Crystal record: Pb2LaTaO6 (Amm2)

This crystal was derived from Pb2BiTaO6 (Amm2; itself made from PbZrO3 by substitution) by replacing Bi by La.

How was it computed?
We optimised the atoms and lattice with plane-wave PBE in VASP, keeping the symmetry. We then ran the hybrid PBE0@PBE (GPAW) on the result. For comparison we relaxed it with the machine-learned potential SevenNet-0.

Computing times, on virtual CPUs of a shared server
Method | k-points | One run
PBE (VASP) | 3×5×5 | not given
PBE0@PBE (GPAW) | 2×3×3 | 2.6 min on 4 CPUs
SevenNet-0 | n/a | under 1 s on 1 CPU
One run is the wall time to compute the 10-atom cell from scratch, at fixed geometry with those k-points, plus any analysis of its bands, orbitals and charges, which differs between methods.

A machine-learned potential finds that this structure, once disturbed, distorts and gains at least 25 meV per atom. The PBE0@PBE k-mesh misses a band edge, which was reached by a step of 0.35 eV along the PBE bands. Spin-orbit coupling is left out of the properties listed below, though the crystal holds Pb.

Where are the atoms?
The crystal is orthorhombic, Amm2 (No. 38), with a = 8.079 Å, b = 6.557 Å, c = 7.012 Å. Its sites are O 4d (0, 0.226, 0.318), 4c (0.216, 0, 0.588), 4e (1/2, 0.291, 0.307); Ta 2a (0, 0, 0.473); Pb 4c (0.267, 0, 0.911); La 2b (1/2, 0, 0.494). La has 6 O at 2.31 to 2.59 Å; Ta has 4 O at 1.84 to 1.92 Å; Pb has 5 O at 2.30 to 2.88 Å.

What is known of its stability?
At 0 K, SevenNet-0 finds it unstable against strain.

What does the calculation predict?
Band gap (eV): PBE gives 2.64, PBE0@PBE gives 4.64
Formation energy (eV/atom): PBE gives −2.279, SevenNet-0 gives −2.304
Volume per atom (Å³): PBE gives 18.57, SevenNet-0 gives 18.48
Harmonic-mean electron mass (m_e): PBE gives 0.557

In PBE the gap is indirect; the valence edge is mainly O p. mBJ in the program VASP has no result, as it failed a test of convergence.